Relaxed structures: ScIrAu2

In ScIrAu2, one Sc atom in 8 was replaced by Ti, La or Hf. All runs used one cell of 32 atoms, in which the atoms and the lattice relaxed.

ScIrAu2 (P4/mmm), relaxed in r2SCAN:
{"group": "P4/mmm", "cell": {"a": 3.973, "c": 4.207}, "sites": [["Au", "2e", 0, 0.5, 0.5], ["Ir", "1c", 0.5, 0.5, 0], ["Sc", "1a", 0, 0, 0]]}

ScIrAu2 (P4/mmm), relaxed in PBEsol:
{"group": "P4/mmm", "cell": {"a": 3.949, "c": 4.167}, "sites": [["Au", "2e", 0, 0.5, 0.5], ["Ir", "1c", 0.5, 0.5, 0], ["Sc", "1a", 0, 0, 0]]}

ScIrAu2 (P4/mmm), relaxed in HSE06:
{"group": "P4/mmm", "cell": {"a": 3.961, "c": 4.22}, "sites": [["Au", "2e", 0, 0.5, 0.5], ["Ir", "1c", 0.5, 0.5, 0], ["Sc", "1a", 0, 0, 0]]}

Ti substituting for Sc in ScIrAu2 (P4/mmm), 1 in 8, relaxed in r2SCAN:
{"group": "I4/mmm", "cell": {"a": 11.26, "c": 8.348}, "sites": [["Au", "16k", 0.1251, 0.3749, 0.25], ["Au", "16m", 0.1243, 0.1243, 0.2498], ["Ir", "8i", 0, 0.2425, 0], ["Ir", "8j", 0, 0.2504, 0.5], ["Sc", "2b", 0, 0, 0.5], ["Sc", "4c", 0, 0.5, 0], ["Sc", "8h", 0.2495, 0.2495, 0.5], ["Ti", "2a", 0, 0, 0]]}

Ti substituting for Sc in ScIrAu2 (P4/mmm), 1 in 8, relaxed in PBEsol:
{"group": "I4/mmm", "cell": {"a": 11.187, "c": 8.275}, "sites": [["Au", "16k", 0.1251, 0.3749, 0.25], ["Au", "16m", 0.1242, 0.1242, 0.2494], ["Ir", "8i", 0, 0.2437, 0], ["Ir", "8j", 0, 0.2501, 0.5], ["Sc", "2b", 0, 0, 0.5], ["Sc", "4c", 0, 0.5, 0], ["Sc", "8h", 0.2494, 0.2494, 0.5], ["Ti", "2a", 0, 0, 0]]}

Ti substituting for Sc in ScIrAu2 (P4/mmm), 1 in 8, relaxed in HSE06:
{"group": "I4/mmm", "cell": {"a": 11.224, "c": 8.375}, "sites": [["Au", "16k", 0.1251, 0.3749, 0.25], ["Au", "16m", 0.1243, 0.1243, 0.2503], ["Ir", "8i", 0, 0.2412, 0], ["Ir", "8j", 0, 0.2506, 0.5], ["Sc", "2b", 0, 0, 0.5], ["Sc", "4c", 0, 0.5, 0], ["Sc", "8h", 0.2495, 0.2495, 0.5], ["Ti", "2a", 0, 0, 0]]}

La substituting for Sc in ScIrAu2 (P4/mmm), 1 in 8, relaxed in r2SCAN:
{"group": "I4/mmm", "cell": {"a": 11.316, "c": 8.501}, "sites": [["Au", "16k", 0.1243, 0.3757, 0.25], ["Au", "16m", 0.1278, 0.1278, 0.2599], ["Ir", "8i", 0, 0.2576, 0], ["Ir", "8j", 0, 0.2521, 0.5], ["La", "2a", 0, 0, 0], ["Sc", "2b", 0, 0, 0.5], ["Sc", "4c", 0, 0.5, 0], ["Sc", "8h", 0.2469, 0.2469, 0]]}

La substituting for Sc in ScIrAu2 (P4/mmm), 1 in 8, relaxed in PBEsol:
{"group": "I4/mmm", "cell": {"a": 11.245, "c": 8.409}, "sites": [["Au", "16k", 0.1243, 0.3757, 0.25], ["Au", "16m", 0.1276, 0.1276, 0.2589], ["Ir", "8i", 0, 0.2567, 0], ["Ir", "8j", 0, 0.252, 0.5], ["La", "2a", 0, 0, 0], ["Sc", "2b", 0, 0, 0.5], ["Sc", "4c", 0, 0.5, 0], ["Sc", "8h", 0.2473, 0.2473, 0]]}

La substituting for Sc in ScIrAu2 (P4/mmm), 1 in 8, relaxed in HSE06:
{"group": "I4/mmm", "cell": {"a": 11.285, "c": 8.518}, "sites": [["Au", "16k", 0.1244, 0.3756, 0.25], ["Au", "16m", 0.1275, 0.1275, 0.259], ["Ir", "8i", 0, 0.2575, 0], ["Ir", "8j", 0, 0.2518, 0.5], ["La", "2a", 0, 0, 0], ["Sc", "2b", 0, 0, 0.5], ["Sc", "4c", 0, 0.5, 0], ["Sc", "8h", 0.2472, 0.2472, 0]]}

Hf substituting for Sc in ScIrAu2 (P4/mmm), 1 in 8, relaxed in r2SCAN:
{"group": "I4/mmm", "cell": {"a": 11.297, "c": 8.359}, "sites": [["Au", "16k", 0.1249, 0.3751, 0.25], ["Au", "16m", 0.1251, 0.1251, 0.2517], ["Hf", "2a", 0, 0, 0], ["Ir", "8i", 0, 0.2472, 0], ["Ir", "8j", 0, 0.2505, 0.5], ["Sc", "2b", 0, 0, 0.5], ["Sc", "4c", 0, 0.5, 0], ["Sc", "8h", 0.2497, 0.2497, 0]]}

Hf substituting for Sc in ScIrAu2 (P4/mmm), 1 in 8, relaxed in PBEsol:
{"group": "I4/mmm", "cell": {"a": 11.226, "c": 8.285}, "sites": [["Au", "16k", 0.1249, 0.3751, 0.25], ["Au", "16m", 0.1251, 0.1251, 0.2515], ["Hf", "2a", 0, 0, 0], ["Ir", "8i", 0, 0.2479, 0], ["Ir", "8j", 0, 0.2504, 0.5], ["Sc", "2b", 0, 0, 0.5], ["Sc", "4c", 0, 0.5, 0], ["Sc", "8h", 0.2498, 0.2498, 0]]}

Hf substituting for Sc in ScIrAu2 (P4/mmm), 1 in 8, relaxed in HSE06:
{"group": "I4/mmm", "cell": {"a": 11.268, "c": 8.381}, "sites": [["Au", "16k", 0.1249, 0.3751, 0.25], ["Au", "16m", 0.1251, 0.1251, 0.2517], ["Hf", "2a", 0, 0, 0], ["Ir", "8i", 0, 0.2471, 0], ["Ir", "8j", 0, 0.2505, 0.5], ["Sc", "2b", 0, 0, 0.5], ["Sc", "4c", 0, 0.5, 0], ["Sc", "8h", 0.2497, 0.2497, 0]]}
